Relaxed structures: TiNb5C3N3

The amount of O in TiNb5C3N3 was varied, by putting it in place of one C atom (site 2 of 3) in cells of 36 and 24 atoms. In each cell the atoms and the lattice relaxed.

TiNb5C3N3 (Cm), relaxed in r2SCAN:
{"group": "Cm", "cell": {"a": 13.633, "b": 3.125, "c": 6.281, "beta": 103.3}, "sites": [["C", "2a", 0.0003, 0, 0.4993], ["C", "2a", 0.0032, 0, 0.001], ["C", "2a", 0.3294, 0, 0.1643], ["N", "2a", 0.168, 0.5, 0.843], ["N", "2a", 0.1682, 0.5, 0.3319], ["N", "2a", 0.3303, 0, 0.6642], ["Nb", "2a", 0.0007, 0.5, 0.7547], ["Nb", "2a", 0.1592, 0, 0.5852], ["Nb", "2a", 0.3366, 0.5, 0.9308], ["Nb", "2a", 0.3398, 0.5, 0.4067], ["Nb", "2a", 0.4994, 0, 0.2435], ["Ti", "2a", 0.165, 0, 0.0755]]}

O substituting for C (site 2 of 3) in TiNb5C3N3 (Cm), 11.1% O, relaxed in PBE:
36
Lattice="-1.4381 -3.1438 6.109 -6.8351 -4.7071 0.0034 6.8346 -4.7064 0.0056" pbc="T T T"
C 0.034 -6.268 0.015
C -6.816 -4.712 0.014
C 0.021 -3.144 0.014
Ti -4.826 -4.699 0.485
Ti 2.15 -3.098 0.487
Ti 2.15 -6.301 0.558
C -2.559 -7.821 1.001
C 4.276 -6.296 1.025
O -2.57 -4.713 1.004
Nb -0.387 -7.821 1.496
Nb -0.215 -4.712 1.549
Nb -0.371 -1.601 1.516
N 1.825 -7.884 2.004
N -4.996 -6.263 1.979
N 1.84 -4.698 1.98
Nb 4.002 -4.661 2.498
Nb -2.845 -6.377 2.645
Nb -2.844 -3.004 2.638
C -0.724 -9.407 3.051
C -0.736 -6.28 3.055
C -0.731 -3.151 3.056
Nb -5.449 -7.864 3.546
Nb 1.366 -6.263 3.546
Nb 1.373 -9.455 3.566
N -3.251 -4.671 4.015
N -3.265 -7.869 4.124
N 3.593 -6.283 4.078
Nb -1.018 -10.968 4.612
Nb -1.064 -7.847 4.625
Nb -1.104 -4.723 4.596
N 1.082 -7.856 5.132
N 1.068 -4.68 5.149
N -5.751 -6.313 5.17
Nb -3.548 -9.545 5.534
Nb -3.55 -6.173 5.521
Nb 3.271 -7.891 5.671

O substituting for C (site 2 of 3) in TiNb5C3N3 (Cm), 16.7% O, relaxed in PBE:
24
Lattice="-0.0042 6.2606 0.0022 1.4486 -0.0031 -6.1253 -6.8394 -1.5606 0.009" pbc="T T T"
C -5.369 1.577 -6.101
C -5.381 4.694 -6.104
Ti -3.232 1.608 -5.613
Ti -3.385 4.706 -5.644
C -1.121 1.579 -5.113
O -1.139 4.695 -5.119
Nb 1.059 1.57 -4.618
Nb -5.61 3.134 -4.556
N -3.528 3.157 -4.181
N -3.562 -0.027 -4.101
Nb -1.366 0.102 -3.554
Nb -1.437 2.997 -3.511
C 0.7 3.139 -3.068
C -6.112 4.697 -3.047
Nb -4.002 1.681 -2.554
Nb -4.019 4.584 -2.566
N -1.809 1.503 -2.043
N -1.832 4.724 -2.036
Nb -6.459 0.008 -1.494
Nb 0.342 4.691 -1.511
N -4.312 -0.013 -0.99
N -4.34 3.169 -0.91
Nb -2.135 2.992 -0.564
Nb -2.087 0.094 -0.486

O substituting for C (site 2 of 3) in TiNb5C3N3 (Cm), 16.7% O, relaxed in r2SCAN:
24
Lattice="-0.0059 6.2392 0.0039 1.4508 -0.0052 -6.1252 -6.8254 -1.5533 0.0142" pbc="T T T"
C -5.352 1.575 -6.091
C -5.363 4.674 -6.096
Ti -3.224 1.594 -5.607
Ti -3.373 4.692 -5.639
C -1.122 1.573 -5.112
O -1.131 4.68 -5.115
Nb 1.057 1.56 -4.622
Nb -5.591 3.126 -4.542
N -3.503 3.147 -4.191
N -3.548 -0.025 -4.105
Nb -1.354 0.1 -3.561
Nb -1.424 2.98 -3.511
C 0.699 3.125 -3.066
C -6.101 4.684 -3.036
Nb -4.013 4.548 -2.567
Nb -4 1.707 -2.549
N -1.815 1.488 -2.05
N -1.828 4.706 -2.032
Nb -6.455 0.012 -1.484
Nb 0.342 4.673 -1.507
N -4.304 -0.01 -0.978
N -4.331 3.164 -0.891
Nb -2.131 2.974 -0.561
Nb -2.081 0.1 -0.479
